Relaxed structures: InGa2AlP4

In InGa2AlP4, one P atom in 16 (site 6 of 6) was replaced by Si, S or Sb. All runs used one cell of 32 atoms, in which the atoms and the lattice relaxed.

InGa2AlP4 (Amm2), relaxed in r2SCAN (VASP):
{"group": "Amm2", "cell": {"a": 3.932, "b": 7.871, "c": 22.297}, "sites": [["Al", "2b", 0.5, 0, 0.1227], ["Al", "2b", 0.5, 0, 0.377], ["Ga", "4d", 0, 0.2388, 0.25], ["Ga", "4d", 0, 0.2499, 0.5], ["In", "2b", 0.5, 0, 0.6273], ["In", "2b", 0.5, 0, 0.8723], ["P", "2a", 0, 0, 0.1836], ["P", "2a", 0, 0, 0.4383], ["P", "2a", 0, 0, 0.6972], ["P", "2a", 0, 0, 0.9418], ["P", "4e", 0.5, 0.2321, 0.31], ["P", "4e", 0.5, 0.2422, 0.0599]]}

InGa2AlP4 (Amm2), relaxed in PBEsol (VASP):
{"group": "Amm2", "cell": {"a": 3.924, "b": 7.85, "c": 22.24}, "sites": [["Al", "2b", 0.5, 0, 0.1228], ["Al", "2b", 0.5, 0, 0.3771], ["Ga", "4d", 0, 0.2391, 0.25], ["Ga", "4d", 0, 0.2497, 0.5], ["In", "2b", 0.5, 0, 0.6273], ["In", "2b", 0.5, 0, 0.8722], ["P", "2a", 0, 0, 0.1839], ["P", "2a", 0, 0, 0.4385], ["P", "2a", 0, 0, 0.6971], ["P", "2a", 0, 0, 0.9418], ["P", "4e", 0.5, 0.2326, 0.3099], ["P", "4e", 0.5, 0.2427, 0.0598]]}

Si substituting for P (site 6 of 6) in InGa2AlP4 (Amm2), 1 in 16, relaxed in r2SCAN (VASP):
32
Lattice="0 7.865 0 7.844 0 0 3.922 -3.9325 -11.2648" pbc="T T T"
Ga 7.844 -1.948 -11.238
Ga 7.844 1.948 -11.238
P 5.871 -2.051 -9.897
P 9.817 -2.051 -9.897
P 5.871 2.051 -9.897
P 9.817 2.051 -9.897
Al 5.865 3.933 -8.467
Al 9.823 3.933 -8.467
In 5.867 0 -8.424
In 9.821 0 -8.424
P 3.922 3.933 -7.083
P 7.844 3.933 -7.124
P 7.844 0 -6.873
P 3.922 0 -6.824
Ga 7.844 2.032 -5.665
Ga 7.844 5.833 -5.665
Ga 3.922 2.044 -5.619
Ga 3.922 5.821 -5.619
P 1.941 2.086 -4.298
P 5.903 2.086 -4.298
P 1.941 5.779 -4.298
P 5.903 5.779 -4.298
In 1.971 0 -2.86
In 5.873 0 -2.86
Al 1.937 3.933 -2.823
Al 5.907 3.933 -2.823
Si 3.922 3.933 -1.383
P 7.844 3.933 -1.384
P 3.922 0 -1.281
P 7.844 0 -1.308
Ga 0 1.963 -0.001
Ga 0 5.902 -0.001

Si substituting for P (site 6 of 6) in InGa2AlP4 (Amm2), 1 in 16, relaxed in PBEsol (VASP):
32
Lattice="0 7.8442 0 7.8281 0 0 3.914 -3.9221 -11.23" pbc="T T T"
Ga 7.828 -1.942 -11.206
Ga 7.828 1.942 -11.206
P 5.859 -2.044 -9.872
P 9.797 -2.044 -9.872
P 5.859 2.044 -9.872
P 9.797 2.044 -9.872
In 5.852 0 -8.403
In 9.804 0 -8.403
Al 5.85 3.922 -8.437
Al 9.806 3.922 -8.437
P 3.914 3.922 -7.05
P 7.828 3.922 -7.096
P 7.828 0 -6.86
P 3.914 0 -6.804
Ga 3.914 2.036 -5.597
Ga 7.828 2.023 -5.649
Ga 3.914 5.808 -5.597
Ga 7.828 5.821 -5.649
P 1.935 2.077 -4.286
P 5.893 2.077 -4.286
P 1.935 5.767 -4.286
P 5.893 5.767 -4.286
In 1.969 0 -2.851
In 5.86 0 -2.851
Al 1.934 3.922 -2.806
Al 5.894 3.922 -2.806
Si 3.914 3.922 -1.378
P 7.828 3.922 -1.377
P 3.914 0 -1.275
P 7.828 0 -1.306
Ga 7.828 1.96 -0.003
Ga 7.828 5.884 -0.003

S substituting for P (site 6 of 6) in InGa2AlP4 (Amm2), 1 in 16, relaxed in r2SCAN (VASP):
32
Lattice="0 7.9743 0 7.8567 0 0 3.9284 -3.9871 -11.0823" pbc="T T T"
Ga 7.857 -2.112 -11.055
Ga 7.857 2.112 -11.055
P 5.891 -2.055 -9.745
P 9.822 -2.055 -9.745
P 5.891 2.055 -9.745
P 9.822 2.055 -9.745
Al 5.895 3.987 -8.367
Al 9.819 3.987 -8.367
In 5.909 0 -8.255
In 9.804 0 -8.255
P 3.928 3.987 -7.011
P 7.857 3.987 -7.009
P 3.928 0 -6.708
P 7.857 0 -6.67
Ga 3.928 2.085 -5.557
Ga 3.928 5.89 -5.557
Ga 7.857 2.1 -5.538
Ga 7.857 5.874 -5.538
P 1.973 2.144 -4.2
P 5.884 2.144 -4.2
P 1.973 5.83 -4.2
P 5.884 5.83 -4.2
In 1.942 0 -2.863
In 5.915 0 -2.863
Al 1.942 3.987 -2.752
Al 5.915 3.987 -2.752
S 3.928 3.987 -1.389
P 7.857 3.987 -1.35
P 3.928 0 -1.337
P 7.857 0 -1.283
Ga 0 1.984 -0.002
Ga 0 5.99 -0.002

S substituting for P (site 6 of 6) in InGa2AlP4 (Amm2), 1 in 16, relaxed in PBEsol (VASP):
32
Lattice="0 7.939 0 7.8307 0 0 3.9154 -3.9695 -11.0495" pbc="T T T"
Ga 7.831 -2.099 -11.024
Ga 7.831 2.099 -11.024
P 5.871 -2.04 -9.719
P 9.791 -2.04 -9.719
P 5.871 2.04 -9.719
P 9.791 2.04 -9.719
Al 5.877 3.969 -8.344
Al 9.785 3.969 -8.344
In 5.892 0 -8.228
In 9.77 0 -8.228
P 3.915 3.969 -6.989
P 7.831 3.969 -6.984
P 3.915 0 -6.691
P 7.831 0 -6.645
Ga 3.915 2.075 -5.546
Ga 7.831 2.094 -5.52
Ga 7.831 5.845 -5.52
Ga 3.915 5.864 -5.546
P 1.968 2.132 -4.192
P 5.862 2.132 -4.192
P 1.968 5.807 -4.192
P 5.862 5.807 -4.192
In 1.934 0 -2.857
In 5.896 0 -2.857
Al 1.939 3.969 -2.736
Al 5.892 3.969 -2.736
S 3.915 3.969 -1.365
P 3.915 0 -1.339
P 7.831 0 -1.28
P 7.831 3.969 -1.339
Ga 7.831 1.976 -0.003
Ga 7.831 5.963 -0.003

Sb substituting for P (site 6 of 6) in InGa2AlP4 (Amm2), 1 in 16, relaxed in r2SCAN (VASP):
32
Lattice="0 7.9354 0 7.9272 0 0 3.9636 -3.9677 -11.2331" pbc="T T T"
Ga 7.927 -2.102 -11.115
Ga 7.927 2.102 -11.115
P 5.912 -2.079 -9.845
P 9.942 -2.079 -9.845
P 5.912 2.079 -9.845
P 9.942 2.079 -9.845
In 5.924 0 -8.395
In 9.931 0 -8.395
Al 5.912 3.968 -8.421
Al 9.942 3.968 -8.421
P 7.927 3.968 -7.109
P 3.964 3.968 -7.04
P 7.927 0 -6.888
P 3.964 0 -6.805
Ga 7.927 2.03 -5.677
Ga 7.927 5.905 -5.677
Ga 3.964 2.057 -5.601
Ga 3.964 5.878 -5.601
P 1.949 2.086 -4.308
P 5.979 2.086 -4.308
P 1.949 5.849 -4.308
P 5.979 5.849 -4.308
In 1.979 0 -2.85
In 5.948 0 -2.85
Al 1.835 3.968 -2.89
Al 6.093 3.968 -2.89
Sb 3.964 3.968 -1.392
P 7.927 3.968 -1.381
P 3.964 0 -1.29
P 7.927 0 -1.307
Ga 0 1.969 -0.002
Ga 0 5.966 -0.002

Sb substituting for P (site 6 of 6) in InGa2AlP4 (Amm2), 1 in 16, relaxed in PBEsol (VASP):
32
Lattice="0 7.9134 0 7.9081 0 0 3.9541 -3.9567 -11.1993" pbc="T T T"
Ga 7.908 -2.096 -11.079
Ga 7.908 2.096 -11.079
P 5.897 -2.07 -9.819
P 9.92 -2.07 -9.819
P 5.897 2.07 -9.819
P 9.92 2.07 -9.819
In 5.907 0 -8.372
In 9.909 0 -8.372
Al 5.896 3.957 -8.392
Al 9.92 3.957 -8.392
P 7.908 3.957 -7.082
P 3.954 3.957 -7.009
P 7.908 0 -6.875
P 3.954 0 -6.785
Ga 7.908 2.022 -5.662
Ga 7.908 5.891 -5.662
Ga 3.954 2.05 -5.58
Ga 3.954 5.864 -5.58
P 1.943 2.074 -4.298
P 5.965 2.074 -4.298
P 1.943 5.839 -4.298
P 5.965 5.839 -4.298
Al 1.826 3.957 -2.882
Al 6.082 3.957 -2.882
In 1.974 0 -2.842
In 5.934 0 -2.842
Sb 3.954 3.957 -1.388
P 7.908 3.957 -1.366
P 3.954 0 -1.288
P 7.908 0 -1.305
Ga 7.908 1.964 -0.002
Ga 7.908 5.95 -0.002
